Trigonal Mn3Co3Ga2 from first principles

The starting structure is that of Fe3Si (Fm-3m), with Fe replaced by equal parts of Mn and Co and Si replaced by Ga in one ordered arrangement.

Method
VASP relaxed the cell in PBE, with PBE PAW potentials (Mn_pv, Co, Ga_d), a 500 eV cutoff, Gaussian smearing of 0.1 eV. A copy was also relaxed with the machine-learned potential MACE-MPA-0.

Computing times, on virtual CPUs of a shared server
Method | k-points | One run
PBE (VASP) | 11×11×11 | 8.3 min on 12 CPUs
MACE-MPA-0 | n/a | under 1 s on 1 CPU
One run is the wall time to compute the 8-atom cell from scratch, at fixed geometry with those k-points, plus any analysis of its bands, orbitals and charges, which differs between methods.

The formation energy's elemental references include antiferromagnetic fcc Mn. Bulk Mn3Co3Ga2 was computed with one antiparallel order, which can lower its symmetry. At its relaxed geometry under PBE, the parallel order ends about 40 meV per magnetic atom higher, and no other order was tried. The k-mesh alone can make changes of about 3% in the density of states, so its trend here is hardly resolved.

Properties
Formation energy (eV/atom): MACE-MPA-0 gives −0.107
Volume per atom (Å³): MACE-MPA-0 gives 12.44
Bulk modulus (GPa): MACE-MPA-0 gives 128

Stability
At 0 K, MACE-MPA-0 finds it unstable, with imaginary vibration in a supercell of 32 atoms (down to 38i cm⁻¹).

Structure
The crystal is trigonal (R-3m). Its primitive cell in extended XYZ format, in Å:
8
Lattice="-4.0795 0 0 2.0398 3.533 0 0 -2.3553 -6.7815" pbc="T T T"
Mn -2.04 -1.178 -5.946
Mn 0 2.355 -0.835
Mn -2.04 -1.178 -3.391
Co 0 0 0
Co 0 0 -2.523
Co -2.04 1.178 -4.258
Ga -2.04 1.178 -1.79
Ga 0 0 -4.992